Computed properties of Li4C2SO5 (C2)

Li4C2SO5 was derived from Li2CO3 (C2/c) by replacing 16.7% of the O by S in an ordered pattern.

PBEsol: plane-wave DFT (VASP), gave the structure
HSE06@PBE: hybrid DFT (GPAW), at the PBEsol geometry
MACE-MPA-0: machine-learned potential, relaxed for itself

Computing times, on virtual CPUs of a shared server
Method | k-points | One run
PBEsol (VASP) | 7×7×5 | not given
r2SCAN (Quantum ESPRESSO) | 7×7×5 | 7.5 min on 8 CPUs
HSE06@PBE (GPAW) | 4×4×3 | not given
MACE-MPA-0 | n/a | under 1 s on 1 CPU
One run is the wall time to compute the 12-atom cell from scratch, at fixed geometry with those k-points, plus any analysis of its bands, orbitals and charges, which differs between methods.

The formation energy's elemental references include diamond-cubic C and the S8 molecule.

data_Li4C2SO5
_symmetry_space_group_name_H-M 'C2'
_symmetry_Int_Tables_number 5
_cell_length_a 8.893
_cell_length_b 5.236
_cell_length_c 6.225
_cell_angle_alpha 90
_cell_angle_beta 115.37
_cell_angle_gamma 90
loop_
_atom_site_label
_atom_site_fract_x
_atom_site_fract_y
_atom_site_fract_z
Li1 0.1553 0.4307 0.4708
Li2 0.2463 0.5983 0.1
C1 0 0.0248 0
C2 0 0.9309 0.5
S1 0 0.3595 0
O1 0 0.686 0.5
O2 0.1366 0.9108 0.0442
O3 0.1371 0.0596 0.5486

Li has 3 O at 1.86 to 2.03 Å.

Property | Method and value
Band gap (eV) | PBEsol gives 3.60, HSE06@PBE gives 5.25
Formation energy (eV/atom) | PBEsol gives −1.700, MACE-MPA-0 gives −1.770
Volume per atom (Å³) | PBEsol gives 10.91, MACE-MPA-0 gives 11.35
Bulk modulus (GPa) | MACE-MPA-0 gives 37
Harmonic-mean electron mass (m_e) | PBEsol gives 1.818

In PBEsol the gap is indirect; the valence edge is mainly S p and O p; the conduction edge is mainly C p and O p.

At 0 K, MACE-MPA-0 finds no imaginary vibration in a supercell of 48 atoms. Its PBEsol energy of mixing from Li2CO3 and Li2CS3 in the C2/c structure is +30 meV/atom.